Relaxed structures: Zr2VCoH6

In Zr2VCoH6, one Zr atom in 6 (site 2 of 2) was replaced by Mo or Hf. All runs used one cell of 30 atoms, in which the atoms and the lattice relaxed.

Mo substituting for Zr (site 2 of 2) in Zr2VCoH6 (Amm2), 1 in 6, spin-polarized, relaxed in PBE:
30
Lattice="4.4704 3.5386 0 4.47 -1.7688 -5.1703 -4.47 1.7688 -5.1703" pbc="T T T"
Co 0.043 0.01 -9.561
Zr 2.259 1.785 -8.858
H 3.314 3.645 -8.529
H 1.132 0.009 -8.41
H -1.083 1.762 -7.314
H 5.532 1.733 -7.102
H 1.075 1.792 -7.122
H 3.408 1.806 -7.102
Zr 0 3.538 -6.575
Zr 0.012 0.015 -6.54
Zr 4.458 -0.015 -6.54
V -2.235 1.769 -5.972
H 2.235 0 -5.856
V 2.233 1.732 -5.788
V 6.708 1.807 -5.788
H 2.033 3.521 -5.818
H 4.552 0.005 -4.36
Co -0.043 1.76 -4.39
Co 4.47 1.77 -4.4
H 4.388 3.534 -4.36
H 0 3.538 -4.332
Mo 2.235 0 -3.871
Zr 2.212 3.523 -3.688
H 1.157 1.663 -3.359
H 3.308 1.679 -3.331
H 5.632 1.86 -3.331
H -1.132 1.76 -3.239
H 1.083 0.007 -2.143
H 3.396 3.515 -1.951
H 2.438 1.786 -0.648

Hf substituting for Zr (site 2 of 2) in Zr2VCoH6 (Amm2), 1 in 6, spin-polarized, relaxed in PBE:
30
Lattice="4.467 3.5338 0 4.4669 -1.7667 -5.3026 -4.4669 1.7667 -5.3026" pbc="T T T"
Co -0.02 0.036 -9.808
Zr 2.245 1.768 -9.106
H 1.093 0.006 -8.676
H 3.365 3.553 -8.656
H -1.041 1.765 -7.397
H 1.031 1.776 -7.385
H 3.451 1.778 -7.379
H 5.483 1.756 -7.379
Zr 0.026 0.004 -6.713
Zr 4.441 -0.004 -6.713
Zr 0 3.534 -6.722
V 6.696 1.735 -6.109
V -2.233 1.767 -6.113
V 2.238 1.799 -6.109
H 2.233 0 -5.917
H 1.921 3.548 -5.881
H 4.469 0.005 -4.493
Co 0.02 1.731 -4.506
Co 4.467 1.767 -4.511
H 0 3.534 -4.485
H 4.465 3.528 -4.493
Hf 2.233 0 -3.799
Zr 2.223 3.533 -3.804
H 1.102 1.748 -3.353
H -1.093 1.761 -3.374
H 3.366 1.752 -3.372
H 5.568 1.782 -3.372
H 1.041 0.002 -2.095
H 3.436 3.525 -2.082
H 2.546 1.753 -0.579
